Relaxed structures: MnFePd3Ni3

In MnFePd3Ni3, one Mn atom in 4 was replaced by Cu, Zn or Ag. All runs used one cell of 32 atoms, in which the atoms and the lattice relaxed.

Cu substituting for Mn in MnFePd3Ni3 (P4mm), 1 in 4, spin-polarized, relaxed in PBEsol:
{"group": "I4mm", "cell": {"a": 7.434, "c": 14.414}, "sites": [["Cu", "2a", 0, 0, 0.0081], ["Fe", "2a", 0, 0, 0.2408], ["Fe", "2a", 0, 0, 0.7403], ["Fe", "4b", 0, 0.5, 0.2405], ["Mn", "2a", 0, 0, 0.5079], ["Mn", "4b", 0, 0.5, 0.008], ["Ni", "8c", 0.2498, 0.2498, 0.2419], ["Ni", "8d", 0, 0.2496, 0.6322], ["Ni", "8d", 0, 0.2503, 0.1325], ["Pd", "8c", 0.2489, 0.2489, 0.0085], ["Pd", "8d", 0, 0.2498, 0.8679], ["Pd", "8d", 0, 0.2501, 0.3684]]}

Zn substituting for Mn in MnFePd3Ni3 (P4mm), 1 in 4, spin-polarized, relaxed in PBEsol:
{"group": "I4mm", "cell": {"a": 7.437, "c": 14.445}, "sites": [["Fe", "2a", 0, 0, 0.241], ["Fe", "2a", 0, 0, 0.7402], ["Fe", "4b", 0, 0.5, 0.2408], ["Mn", "2a", 0, 0, 0.5081], ["Mn", "4b", 0, 0.5, 0.008], ["Ni", "8c", 0.2498, 0.2498, 0.2418], ["Ni", "8d", 0, 0.2498, 0.6325], ["Ni", "8d", 0, 0.2514, 0.1331], ["Pd", "8c", 0.2492, 0.2492, 0.0084], ["Pd", "8d", 0, 0.2498, 0.3684], ["Pd", "8d", 0, 0.2505, 0.8675], ["Zn", "2a", 0, 0, 0.0066]]}

Ag substituting for Mn in MnFePd3Ni3 (P4mm), 1 in 4, spin-polarized, relaxed in PBEsol:
{"group": "I4mm", "cell": {"a": 7.477, "c": 14.428}, "sites": [["Ag", "2a", 0, 0, 0.0098], ["Fe", "2a", 0, 0, 0.2383], ["Fe", "2a", 0, 0, 0.7409], ["Fe", "4b", 0, 0.5, 0.2416], ["Mn", "2a", 0, 0, 0.5083], ["Mn", "4b", 0, 0.5, 0.0069], ["Ni", "8c", 0.2495, 0.2495, 0.2419], ["Ni", "8d", 0, 0.2492, 0.6335], ["Ni", "8d", 0, 0.2581, 0.1336], ["Pd", "8c", 0.2454, 0.2454, 0.5085], ["Pd", "8d", 0, 0.2489, 0.3673], ["Pd", "8d", 0, 0.2517, 0.8667]]}
